Relaxed structures: HfS

In HfS, a fraction x of the Hf atoms was replaced by Fe. Every composition used one cell of 12 atoms with 6 of these sites, and the atoms and the lattice relaxed.

HfS (P63/mmc), relaxed in optPBE-vdW (VASP):
{"group": "P6_3/mmc", "cell": {"a": 3.345, "c": 7.128}, "sites": [["Hf", "2a", 0, 0, 0], ["S", "2c", "1/3", "2/3", 0.25]]}

Hf5FeS6 (P-31m), spin-polarized, not the ground state, unstable to distortion according to a learned potential, relaxed in PBEsol (our DFT code):
{"group": "P-31m", "cell": {"a": 5.728, "c": 6.827}, "sites": [["Fe", "1a", 0, 0, 0], ["Hf", "1b", 0, 0, 0.5], ["Hf", "2c", "1/3", "2/3", 0], ["Hf", "2d", "1/3", "2/3", 0.5], ["S", "6k", 0, 0.329, 0.2462]]}

Hf5FeS6 (P-31m), spin-polarized, not the ground state, unstable to distortion according to a learned potential, relaxed in optPBE-vdW (VASP):
{"group": "P-31m", "cell": {"a": 5.824, "c": 6.948}, "sites": [["Fe", "1a", 0, 0, 0], ["Hf", "1b", 0, 0, 0.5], ["Hf", "2c", "1/3", "2/3", 0], ["Hf", "2d", "1/3", "2/3", 0.5], ["S", "6k", 0, 0.3308, 0.247]]}

Hf5FeS6 (P-31m), spin-polarized, not the ground state, unstable to distortion according to a learned potential, relaxed in HSE06 (our DFT code):
{"group": "P-31m", "cell": {"a": 5.787, "c": 6.911}, "sites": [["Fe", "1a", 0, 0, 0], ["Hf", "1b", 0, 0, 0.5], ["Hf", "2c", "1/3", "2/3", 0], ["Hf", "2d", "1/3", "2/3", 0.5], ["S", "6k", 0, 0.3315, 0.2483]]}

HfFeS2 (P-31m), spin-polarized, not the ground state, unstable to distortion according to a learned potential, relaxed in PBEsol (our DFT code):
{"group": "P-31m", "cell": {"a": 5.864, "c": 6.213}, "sites": [["Fe", "1b", 0, 0, 0.5], ["Fe", "2c", "1/3", "2/3", 0], ["Hf", "1a", 0, 0, 0], ["Hf", "2d", "1/3", "2/3", 0.5], ["S", "6k", 0, 0.34, 0.2405]]}

HfFeS2 (P-31m), spin-polarized, not the ground state, unstable to distortion according to a learned potential, relaxed in optPBE-vdW (VASP):
{"group": "P-31m", "cell": {"a": 6.025, "c": 6.272}, "sites": [["Fe", "1b", 0, 0, 0.5], ["Fe", "2c", "1/3", "2/3", 0], ["Hf", "1a", 0, 0, 0], ["Hf", "2d", "1/3", "2/3", 0.5], ["S", "6k", 0, 0.3382, 0.2436]]}

HfFeS2 (P-31m), spin-polarized, not the ground state, unstable to distortion according to a learned potential, relaxed in HSE06 (our DFT code):
{"group": "P-31m", "cell": {"a": 6.012, "c": 6.365}, "sites": [["Fe", "1b", 0, 0, 0.5], ["Fe", "2c", "1/3", "2/3", 0], ["Hf", "1a", 0, 0, 0], ["Hf", "2d", "1/3", "2/3", 0.5], ["S", "6k", 0, 0.3358, 0.2465]]}

HfFe5S6 (P-31m), spin-polarized, not the ground state, unstable to distortion according to a learned potential, relaxed in PBEsol (our DFT code):
{"group": "P-31m", "cell": {"a": 5.808, "c": 5.425}, "sites": [["Fe", "1a", 0, 0, 0], ["Fe", "2c", "1/3", "2/3", 0], ["Fe", "2d", "1/3", "2/3", 0.5], ["Hf", "1b", 0, 0, 0.5], ["S", "6k", 0, 0.3425, 0.2164]]}

HfFe5S6 (P-31m), spin-polarized, not the ground state, unstable to distortion according to a learned potential, relaxed in optPBE-vdW (VASP):
{"group": "P-31m", "cell": {"a": 5.969, "c": 5.536}, "sites": [["Fe", "1a", 0, 0, 0], ["Fe", "2c", "1/3", "2/3", 0], ["Fe", "2d", "1/3", "2/3", 0.5], ["Hf", "1b", 0, 0, 0.5], ["S", "6k", 0, 0.34, 0.2185]]}

HfFe5S6 (P-31m), spin-polarized, not the ground state, unstable to distortion according to a learned potential, relaxed in HSE06 (our DFT code):
{"group": "P-31m", "cell": {"a": 5.955, "c": 5.645}, "sites": [["Fe", "1a", 0, 0, 0], ["Fe", "2c", "1/3", "2/3", 0], ["Fe", "2d", "1/3", "2/3", 0.5], ["Hf", "1b", 0, 0, 0.5], ["S", "6k", 0, 0.3372, 0.2178]]}

FeS (P63/mmc), relaxed in optPBE-vdW (VASP):
{"group": "P6_3/mmc", "cell": {"a": 3.359, "c": 5.14}, "sites": [["Fe", "2a", 0, 0, 0], ["S", "2c", "1/3", "2/3", 0.25]]}
